NaAlSnSe4 (I-4)

The starting structure is a calculated one, made by putting other elements into a structure from the Materials Project or the Crystallography Open Database and relaxing it with the learned potential PET-OMat.

How was it computed?
r2SCAN: meta-GGA DFT (our DFT code), gave the structure
HSE06: hybrid DFT (our DFT code), at the r2SCAN geometry
PBEsol: plane-wave DFT (our DFT code), relaxed for itself

Computing times, on virtual CPUs of a shared AMD EPYC server
Method | k-points | One run
r2SCAN (our DFT code) | 5×5×5 | 45 s on 1 CPU
PBEsol (our DFT code) | 5×5×5 | 30 s on 1 CPU
SCAN (GPAW) | 5×5×5 | not given
MS1 (VASP) | 5×5×5 | not given
SCAN0 (VASP) | 3×3×3 | not given
HSE06 (our DFT code) | 3×3×3 | 45 s on 1 CPU
One run is the wall time to compute the 7-atom cell from scratch, at fixed geometry with those k-points, plus any analysis of its bands, orbitals and charges, which differs between methods.

What does the calculation predict?
Band gap (eV): r2SCAN gives 2.58, HSE06 gives 3.09, PBEsol gives 2.06
Formation energy (eV/atom): r2SCAN gives −0.874, PBEsol gives −0.696
Volume per atom (Å³): r2SCAN gives 29.63, PBEsol gives 28.70
Mean static permittivity: r2SCAN gives 7.9, PBEsol gives 9.0
Bulk modulus (GPa): PBEsol gives 18
Harmonic-mean electron mass (m_e): PBEsol gives 0.291

In r2SCAN the gap is indirect; the valence edge is mainly Se p. MS1 in the program VASP disagrees on the harmonic-mean electron mass, giving 0.409 m_e. SCAN0 typically makes a semiconductor's gap 0.7 eV too wide. The hybrid SCAN0 in the program VASP disagrees on the band gap, giving 4.00 eV.

What is known of its stability?
At 0 K, r2SCAN finds no imaginary vibration at the zone centre.

Where are the atoms?
Tetragonal, I-4 (No. 82), with a = 6.569 Å, c = 9.615 Å
Na 2a (0, 0, 0)
Al 2d (1/2, 0, 1/4)
Se 8g (0.289, 0.257, 0.147)
Sn 2b (0, 0, 1/2)

Na has 4 Se at 2.91 Å; Al has 4 Se at 2.40 Å; Sn has 4 Se at 2.54 Å.